Relaxed structures: PtPdSi

One point defect at a time was put into PtPdSi: Si vacancy (next to 6 Pd and 3 Pt); Pd vacancy. The perfect cell has 27 atoms. Its lattice was held, and the atoms relaxed.

PtPdSi (P31m), relaxed in PBE:
{"group": "P31m", "cell": {"a": 6.461, "c": 3.662}, "sites": [["Pd", "3c", 0, 0.3936, 0.4999], ["Pt", "3c", 0, 0.7326, 0.9999], ["Si", "1a", 0, 0, 0.4998], ["Si", "2b", "1/3", "2/3", 0.0004]]}

A neutral Si vacancy (next to 6 Pd and 3 Pt) in PtPdSi (P31m), 27-atom cell, relaxed in PBE:
{"group": "R3", "cell": {"a": 11.19, "c": 10.987}, "sites": [["Pd", "9b", 0.1918, 0.1215, 0.5002], ["Pd", "9b", 0.1945, 0.7342, 0.8319], ["Pd", "9b", 0.1992, 0.7343, 0.5018], ["Pt", "9b", 0.0852, 0.2457, 0.0024], ["Pt", "9b", 0.0867, 0.5136, 0.9983], ["Pt", "9b", 0.0876, 0.5117, 0.334], ["Si", "3a", 0, 0, 0.3195], ["Si", "3a", 0, 0, 0.6776], ["Si", "9b", 0.0004, 0.3317, 0.8339], ["Si", "9b", 0.0031, 0.6736, 0.9985]]}

A neutral Pd vacancy in PtPdSi (P31m), 27-atom cell, relaxed in PBE:
26
Lattice="-6.4608 0 -3.6622 3.2304 5.5952 -3.6622 3.2304 -5.5952 -3.6622" pbc="T T T"
Si -0.014 -0.024 -9.167
Si 0.018 -3.736 -7.286
Si -3.244 -1.852 -7.286
Si 3.226 -1.854 -7.322
Pt -0.868 -1.504 -7.318
Pt 1.721 0.015 -7.348
Pt -0.847 1.498 -7.348
Si -3.218 1.867 -7.322
Pd -1.962 -3.399 -5.548
Pd 1.354 -2.153 -5.488
Pd 3.893 -0.119 -5.474
Si 0.019 0.032 -5.483
Pd -2.541 0.096 -5.488
Pd 1.281 2.218 -5.471
Pd -2.049 3.312 -5.474
Pt 2.374 -4.11 -3.692
Si 0.004 -3.727 -3.703
Si -3.23 -1.86 -3.703
Pt -0.866 -1.499 -3.698
Pt -4.746 0 -3.692
Pt 1.711 0.043 -3.604
Pt -0.818 1.504 -3.604
Pt 2.36 4.087 -3.633
Pd 1.239 -2.226 -1.848
Pd -2.547 -0.04 -1.848
Si 0.02 0.035 -1.824
